Crystal record: TiTaGe2Si2 (C2)

The starting structure is that of TiSi2 (Fddd), with half of the Si replaced by Ge and half of the Ti replaced by Ta in one ordered arrangement.

How was it computed?
We optimised the atoms and lattice with plane-wave PBE in GPAW, keeping the symmetry. For comparison we relaxed it with the machine-learned potential PET-OMAD-S.

Computing times, on virtual CPUs of a shared server
Method | k-points | One run
PBE (GPAW) | 10×10×9 | 2.1 min on 8 CPUs
PET-OMAD-S | n/a | under 1 s on 1 CPU
One run is the wall time to compute the 6-atom cell from scratch, at fixed geometry with those k-points, plus any analysis of its bands, orbitals and charges, which differs between methods.

The density of states is a broadened average over interpolated bands, and can be 20% or more from the value at the Fermi level itself.

What does the calculation predict?
Property | Method and value
Formation energy (eV/atom) | PBE gives −0.391, PET-OMAD-S gives −0.511
Volume per atom (Å³) | PBE gives 15.35, PET-OMAD-S gives 14.85
Bulk modulus (GPa) | PET-OMAD-S gives 149
Density of states at E_F (states/eV per atom) | PBE gives 0.30

It has no band gap in PBE, and the states at the Fermi level are mainly Ti d and Ta d.

What is known of its stability?
At 0 K, PET-OMAD-S finds no imaginary vibration in a supercell of 48 atoms.

Where are the atoms?
The crystal is monoclinic (C2). Its primitive cell in extended XYZ format, in Å:
6
Lattice="2.4672 -4.2602 0.0042 2.4672 4.2602 0.0042 -2.4597 0 4.3782" pbc="T T T"
Si 2.467 2.865 0.004
Si 1.237 0.781 2.193
Ti 1.237 -2.119 2.193
Ge 2.467 -2.874 0.004
Ge 1.237 3.464 2.193
Ta 2.467 0.013 0.004